Relaxed structures: Pt5Pd4

Films of Pt5Pd4 with (001) faces were cut to different thicknesses. Each has the bulk's composition, and bare surfaces. The in-plane lattice was held at the bulk's, and all atoms relaxed.

The (001) surface of Pt5Pd4 (Immm), 5.8 Å film, relaxed in r2SCAN (VASP):
9
Lattice="2.7777 0 0 0 8.3471 0 0 0 16.8955" pbc="T T F"
Pd 0 0 6.478
Pt 0 2.794 6.572
Pt 0 5.553 6.572
Pd 1.389 1.349 8.448
Pt 1.389 4.174 8.448
Pd 1.389 6.998 8.448
Pt 0 2.794 10.324
Pt 0 5.553 10.324
Pd 0 0 10.418

The (001) surface of Pt5Pd4 (Immm), 5.8 Å film, relaxed in PBEsol (VASP):
9
Lattice="2.7566 0 0 0 8.2697 0 0 0 16.8955" pbc="T T F"
Pd 0 0 6.505
Pt 0 2.764 6.582
Pt 0 5.506 6.582
Pd 1.378 1.339 8.448
Pt 1.378 4.135 8.448
Pd 1.378 6.93 8.448
Pt 0 2.764 10.314
Pt 0 5.506 10.314
Pd 0 0 10.391

The (001) surface of Pt5Pd4 (Immm), 11.7 Å film, relaxed in r2SCAN (VASP):
18
Lattice="2.7777 0 0 0 8.3471 0 0 0 22.7245" pbc="T T F"
Pd 0 0 6.409
Pt 0 2.825 6.554
Pt 0 5.522 6.554
Pd 1.389 1.359 8.378
Pd 1.389 6.988 8.378
Pt 1.389 4.174 8.51
Pd 0 0 10.339
Pt 0 2.757 10.398
Pt 0 5.59 10.398
Pt 1.389 1.417 12.327
Pt 1.389 6.93 12.327
Pd 1.389 4.174 12.385
Pt 0 0 14.215
Pd 0 2.814 14.347
Pd 0 5.533 14.347
Pt 1.389 1.348 16.17
Pt 1.389 6.999 16.17
Pd 1.389 4.174 16.316

The (001) surface of Pt5Pd4 (Immm), 11.7 Å film, relaxed in PBEsol (VASP):
18
Lattice="2.7566 0 0 0 8.2697 0 0 0 22.7245" pbc="T T F"
Pd 0 0 6.477
Pt 0 2.785 6.584
Pt 0 5.484 6.584
Pd 1.378 1.351 8.414
Pd 1.378 6.919 8.414
Pt 1.378 4.135 8.512
Pd 0 0 10.359
Pt 0 2.734 10.4
Pt 0 5.536 10.4
Pt 1.378 1.401 12.324
Pt 1.378 6.869 12.324
Pd 1.378 4.135 12.365
Pt 0 0 14.213
Pd 0 2.784 14.31
Pd 0 5.485 14.31
Pt 1.378 1.349 16.14
Pt 1.378 6.92 16.14
Pd 1.378 4.135 16.247

The (001) surface of Pt5Pd4 (Immm), 17.5 Å film, relaxed in r2SCAN (VASP):
27
Lattice="2.7777 0 0 0 8.3471 0 0 0 28.5535" pbc="T T F"
Pd 0 0 6.391
Pt 0 2.827 6.535
Pt 0 5.52 6.535
Pd 1.389 1.36 8.358
Pd 1.389 6.987 8.358
Pt 1.389 4.174 8.489
Pd 0 0 10.315
Pt 0 2.752 10.371
Pt 0 5.595 10.371
Pt 1.389 1.398 12.307
Pd 1.389 4.174 12.333
Pt 1.389 6.949 12.307
Pt 0 0 14.277
Pd 0 2.792 14.277
Pd 0 5.555 14.277
Pt 1.389 1.398 16.246
Pd 1.389 4.174 16.22
Pt 1.389 6.949 16.246
Pd 0 0 18.238
Pt 0 2.752 18.182
Pt 0 5.595 18.182
Pt 1.389 4.174 20.064
Pd 1.389 1.36 20.196
Pd 1.389 6.987 20.196
Pt 0 2.827 22.018
Pt 0 5.52 22.018
Pd 0 0 22.163

The (001) surface of Pt5Pd4 (Immm), 17.5 Å film, relaxed in PBEsol (VASP):
27
Lattice="2.7566 0 0 0 8.2697 0 0 0 28.5535" pbc="T T F"
Pd 0 0 6.477
Pt 0 2.788 6.583
Pt 0 5.482 6.583
Pd 1.378 1.352 8.413
Pd 1.378 6.918 8.413
Pt 1.378 4.135 8.511
Pd 0 0 10.354
Pt 0 2.731 10.396
Pt 0 5.539 10.396
Pt 1.378 1.387 12.324
Pd 1.378 4.135 12.343
Pt 1.378 6.883 12.324
Pt 0 0 14.277
Pd 0 2.768 14.277
Pd 0 5.502 14.277
Pt 1.378 1.387 16.23
Pd 1.378 4.135 16.21
Pt 1.378 6.883 16.23
Pd 0 0 18.199
Pt 0 2.731 18.158
Pt 0 5.539 18.158
Pt 1.378 4.135 20.042
Pd 1.378 1.352 20.141
Pd 1.378 6.918 20.141
Pt 0 2.788 21.971
Pt 0 5.482 21.971
Pd 0 0 22.077
